Relaxed structures: RbBeCl3

In RbBeCl3, a fraction x of the Cl atoms was replaced by Br. Every composition used one cell of 10 atoms with 6 of these sites, and the atoms and the lattice relaxed.

RbBeCl3 (Cmc21), relaxed in r2SCAN+D4 (our DFT code):
{"group": "Cmc2_1", "cell": {"a": 6.892, "b": 13.19, "c": 5.744}, "sites": [["Be", "4a", 0, 0.4259, 0.5881], ["Cl", "4a", 0, 0.4285, 0.9577], ["Cl", "8b", 0.245, 0.3576, 0.4985], ["Rb", "4a", 0, 0.1378, 0.4949]]}

RbBeCl3 (Cmc21), relaxed in r2SCAN-L (VASP):
{"group": "Cmc2_1", "cell": {"a": 6.854, "b": 13.084, "c": 5.724}, "sites": [["Be", "4a", 0, 0.4257, 0.5879], ["Cl", "4a", 0, 0.4273, 0.9591], ["Cl", "8b", 0.246, 0.3574, 0.4981], ["Rb", "4a", 0, 0.1374, 0.4945]]}

Rb2Be2BrCl5 (Cm), relaxed in PBEsol (our DFT code) (doubtful: two programs disagree under PBEsol):
{"group": "Cm", "cell": {"a": 13.94, "b": 6.856, "c": 5.813, "beta": 91.14}, "sites": [["Be", "2a", 0.0757, 0.5, 0.0734], ["Be", "2a", 0.4224, 0, 0.5945], ["Br", "2a", 0.0712, 0.5, 0.4632], ["Cl", "2a", 0.4357, 0, 0.9551], ["Cl", "4b", 0.1425, 0.2554, 0.9947], ["Cl", "4b", 0.3556, 0.2435, 0.5057], ["Rb", "2a", 0.1502, 0, 0.491], ["Rb", "2a", 0.3485, 0.5, 0.9974]]}

RbBeBr2Cl (Cmc21), relaxed in PBEsol (our DFT code):
{"group": "Cmc2_1", "cell": {"a": 7.352, "b": 14.218, "c": 5.799}, "sites": [["Be", "4a", 0, 0.4312, 0.5926], ["Br", "8b", 0.2454, 0.3581, 0.4988], ["Cl", "4a", 0, 0.437, 0.953], ["Rb", "4a", 0, 0.1486, 0.4945]]}

RbBeBr2Cl (Cmc21), relaxed in r2SCAN-L (VASP):
{"group": "Cmc2_1", "cell": {"a": 7.351, "b": 13.443, "c": 5.863}, "sites": [["Be", "4a", 0, 0.4312, 0.5955], ["Br", "8b", 0.2486, 0.3578, 0.4966], ["Cl", "4a", 0, 0.4291, 0.9558], ["Rb", "4a", 0, 0.1345, 0.4931]]}

Rb2Be2Br5Cl (Cm), relaxed in PBEsol (our DFT code):
{"group": "Cm", "cell": {"a": 14.176, "b": 7.301, "c": 5.939, "beta": 91.13}, "sites": [["Be", "2a", 0.0722, 0.5, 0.8991], ["Be", "2a", 0.4292, 0, 0.4194], ["Br", "2a", 0.4288, 0, 0.0387], ["Br", "4b", 0.1443, 0.253, 0.9966], ["Br", "4b", 0.3575, 0.2484, 0.5065], ["Cl", "2a", 0.0638, 0.5, 0.5471], ["Rb", "2a", 0.148, 0, 0.504], ["Rb", "2a", 0.3544, 0.5, 0.0101]]}

RbBeBr3 (Cmc21), relaxed in PBEsol (our DFT code):
{"group": "Cmc2_1", "cell": {"a": 7.274, "b": 14.181, "c": 6.044}, "sites": [["Be", "4a", 0, 0.4258, 0.5897], ["Br", "4a", 0, 0.428, 0.9635], ["Br", "8b", 0.2489, 0.3554, 0.4971], ["Rb", "4a", 0, 0.146, 0.4904]]}

RbBeBr3 (Cmc21), relaxed in r2SCAN-L (VASP):
{"group": "Cmc2_1", "cell": {"a": 7.308, "b": 13.676, "c": 6.107}, "sites": [["Be", "4a", 0, 0.4257, 0.5907], ["Br", "4a", 0, 0.4219, 0.9648], ["Br", "8b", 0.2495, 0.1444, 0.9959], ["Rb", "4a", 0, 0.1363, 0.4904]]}
